PdRu3 (Imm2)

PdRu3 was derived from Ru (P63/mmc) by replacing 25% of the Ru by Pd in an ordered pattern.

We optimised the atoms and lattice with plane-wave PBEsol in VASP, keeping the symmetry.

Computing times, on virtual CPUs of a shared server
Method | k-points | One run
PBEsol (VASP) | 13×13×13 | 2.9 min on 1 CPU
One run is the wall time to compute the 4-atom cell from scratch, at fixed geometry with those k-points, plus any analysis of its bands, orbitals and charges, which differs between methods.

The plasma energy is the unscreened one, from the bands' slopes on the Fermi surface, which was sampled on a fine grid of its own, and not on the k-mesh. It is not the plasmon's energy, which is shifted by transitions between bands. Among metals that have been measured, Drude fits to optical data mostly come within 10% of such values for simple and noble metals. They are up to about 40% lower for transition metals and their compounds, and lower still for strongly correlated ones. The mean over directions is a root mean square. The product ρλ of resistivity and mean free path follows from the Fermi surface alone, which was sampled on a fine grid of its own, and not on the k-mesh. It assumes one mean free path λ for all electrons, and gives neither ρ nor λ by itself. The smaller it is, the less resistivity a thin film's or wire's surfaces add. As a guide to real films it is rough: among metals that have been measured, fits to resistivity against thickness match it for some, and are larger for most, at times tenfold. The mean over directions is a harmonic one.

The crystal is orthorhombic (Imm2). Its primitive cell in fractional coordinates:
a, b, c = 2.709, 4.671, 5.076 Å; α, β, γ = 117.39°, 74.52°, 90°
Pd 0.375 0.954 0.25
Ru 0.875 0.4568 0.25
Ru 0.6201 0.0495 0.7598
Ru 0.1299 0.5397 0.7402

Property | PBEsol
Formation energy (eV/atom) | 0.168
Volume per atom (Å³) | 13.60
Drude plasma energy (mean over directions), in eV | 5.90
Resistivity times mean free path, ρλ (mean over directions), in 10⁻¹⁶ Ω m² | 6.49

It has no band gap in PBEsol, and the states at the Fermi level are mainly Ru d.

In PBEsol it is unstable against its elements.